CsRbSrSn2S4 (Cm)

CsRbSrSn2S4 was modelled from Cs2SrSn2S4 (C2/m) by replacing 50% of the Cs by Rb in an ordered pattern.

Method
Structure relaxed by HSE06 in the program VASP. Also run on that structure: G0W0@HSE06 (VASP). Relaxed separately: r2SCAN (VASP).

Computing times, on virtual CPUs of a shared AMD EPYC server
Method | k-points | One run
HSE06 (VASP) | 4×2×4 | 5.9 min on 16 CPUs
r2SCAN (VASP) | 7×4×7 | 4.3 min on 4 CPUs
LAK (VASP) | 7×4×7 | 7.8 min on 2 CPUs
r2SCANh (VASP) | 4×2×4 | 4.5 min on 16 CPUs
G0W0@HSE06 (VASP) | 3×2×3 | 55 min on 16 CPUs
evGW0@PBEsol (VASP) | 3×2×3 | 29 min on 16 CPUs
One run is the wall time to compute the 9-atom cell from scratch, at fixed geometry with those k-points, plus any analysis of its bands, orbitals and charges, which differs between methods. Semilocal runs correct the energies, forces and stresses of HSE06 (VASP) for a coarse k-mesh, and a single run's time leaves them out.

The G0W0@HSE06 k-mesh misses a band edge, which was reached by a step of 0.10 eV along the r2SCAN bands. The formation energy's elemental references include the S8 molecule. The HSE06 k-mesh is coarse, which can put its gap about 0.05 eV off.

Structure
The crystal is monoclinic (Cm). Its primitive cell in JSON:
{"lattice_angstrom": [[0.0, 4.1459, 0.0], [-3.9818, 0.0, 7.7126], [8.9844, -2.0729, 0.0171]], "species": ["S", "S", "S", "S", "Sr", "Sn", "Sn", "Rb", "Cs"], "fractional": [[0.179, 0.2327, 0.3579], [0.8162, 0.7685, 0.6324], [0.4537, 0.1918, 0.9075], [0.548, 0.8038, 0.0961], [0.9988, 0.997, 0.9976], [0.3078, 0.9522, 0.6155], [0.691, 0.0526, 0.382], [0.1216, 0.5442, 0.2432], [0.8839, 0.4572, 0.7678]]}

Properties
Band gap (eV): HSE06 gives 1.36, G0W0@HSE06 gives 1.98, r2SCAN gives 1.12
Formation energy (eV/atom): HSE06 gives −1.146, r2SCAN gives −1.266
Volume per atom (Å³): HSE06 gives 31.95, r2SCAN gives 31.63
Harmonic-mean electron mass (m_e): r2SCAN gives 0.431

In HSE06 the gap is indirect. The self-consistent evGW0@PBEsol in the program VASP gives a band gap of 1.83 eV. Local-orbital LDA in the program SIESTA disagrees on the volume per atom, giving 28.68 Å³.

Stability
At 0 K, the machine-learned potential PET-OMAD-S finds no imaginary vibration in a supercell of 72 atoms.